Relaxed structures: SiO2

The amount of N in SiO2 was varied, by putting it in place of one O atom in cells of 24, 12 and 6 atoms. In each cell the atoms and the lattice relaxed.

N substituting for O in SiO2 (P42/mnm), 6.25% N, spin-polarized, relaxed in LDA (VASP):
{"group": "Imm2", "cell": {"a": 5.901, "b": 10.73, "c": 5.902}, "sites": [["N", "2a", 0, 0, 0.3022], ["O", "2a", 0, 0, 0.6987], ["O", "2b", 0, 0.5, 0.3058], ["O", "2b", 0, 0.5, 0.6944], ["O", "4d", 0, 0.2504, 0.6948], ["O", "4d", 0, 0.2514, 0.3055], ["O", "8e", 0.1942, 0.3753, 0.0005], ["O", "8e", 0.1954, 0.126, 0.9986], ["Si", "2a", 0, 0, 0.9983], ["Si", "2b", 0, 0.5, 0.0009], ["Si", "4d", 0, 0.1256, 0.5011], ["Si", "4d", 0, 0.2498, 0.0006], ["Si", "4d", 0, 0.3751, 0.4996]]}

N substituting for O in SiO2 (P42/mnm), 12.5% N, spin-polarized, relaxed in LDA (VASP):
12
Lattice="-2.6921 -2.9571 -2.9572 -2.6921 -2.9571 2.9572 -2.6921 2.9571 2.9572" pbc="T T T"
Si -4.035 -2.961 0
O -2.692 -1.815 0
Si -2.692 -0.018 0
O -4.025 0.005 1.154
O -1.359 0.005 1.154
O -6.717 -2.952 1.804
O -4.052 -2.952 1.804
Si -2.692 -2.941 2.957
O -5.384 -1.153 2.957
O -2.692 -1.175 2.957
Si -4.041 -0.003 2.957
N -2.692 1.174 2.957

N substituting for O in SiO2 (P42/mnm), 25% N, spin-polarized, relaxed in LDA (VASP):
6
Lattice="-2.7158 0 0 0 -2.9716 -2.9657 0 -2.9716 2.9657" pbc="T T T"
O -1.358 -2.961 -1.805
Si 0 -5.941 0
O 0 -4.157 0
Si -1.358 -2.979 0
N 0 -1.803 0
O -1.358 -2.961 1.805
